Crystal record: SnHg2STe2 (P3m1)

This crystal was built from PbCd2STe2 (P3m1; itself made from CdTe by substitution) by replacing Cd by Hg, then replacing Pb by Sn.

Structure relaxed by PBEsol in the program VASP. Relaxed separately: the machine-learned potential PET-MAD-S 1.6 and r2SCAN (VASP).

Computing times, on virtual CPUs of a shared Intel Xeon server
Method | k-points | One run
PBEsol (VASP) | 8×8×4 | 85 s on 1 CPU
r2SCAN (VASP) | 8×8×4 | 3.9 min on 1 CPU
HSE06 (VASP) | 8×8×4 | 7.9 min on 16 CPUs
PET-MAD-S 1.6 | n/a | under 1 s on 1 CPU
One run is the wall time to compute the 6-atom cell from scratch, at fixed geometry with those k-points, plus any analysis of its bands, orbitals and charges, which differs between methods. HSE06 (VASP) takes its exact exchange from every second k-point along each axis.

The formation energy's elemental references include the S8 molecule. The density of states is a broadened average over interpolated bands, and can be 20% or more from the value at the Fermi level itself.

The crystal is trigonal (P3m1). Its primitive cell in extended XYZ format, in Å:
6
Lattice="4.6998 0 0 -2.3499 4.0702 0 0 0 9.9188" pbc="T T T"
S 2.35 1.357 0.441
Hg 2.35 1.357 3.061
Hg 0 2.713 6.752
Te 0 0 7.566
Te 0 2.713 3.889
Sn 0 0 0.609

Property | Method and value
Formation energy (eV/atom) | PBEsol gives −0.170, PET-MAD-S 1.6 gives −0.201, r2SCAN gives −0.194
Volume per atom (Å³) | PBEsol gives 31.62, PET-MAD-S 1.6 gives 33.14, r2SCAN gives 32.75
Bulk modulus (GPa) | PBEsol gives 34, PET-MAD-S 1.6 gives 31, r2SCAN gives 34
Density of states at E_F (states/eV per atom) | PBEsol gives 0.07, r2SCAN gives 0.07
Shear modulus (GPa) | PBEsol gives 12, PET-MAD-S 1.6 gives 9, r2SCAN gives 12
Debye temperature from elasticity (K) | PBEsol gives 138, PET-MAD-S 1.6 gives 122, r2SCAN gives 138
Highest phonon at Γ (cm⁻¹) | PBEsol gives 205, PET-MAD-S 1.6 gives 204, r2SCAN gives 205

It has no band gap in PBEsol, and the states at the Fermi level are mainly S p and Sn s.

At 0 K, PBEsol finds no imaginary vibration at the zone centre, though PET-MAD-S 1.6 finds it unstable, with imaginary vibration in a supercell of 24 atoms (down to 59i cm⁻¹).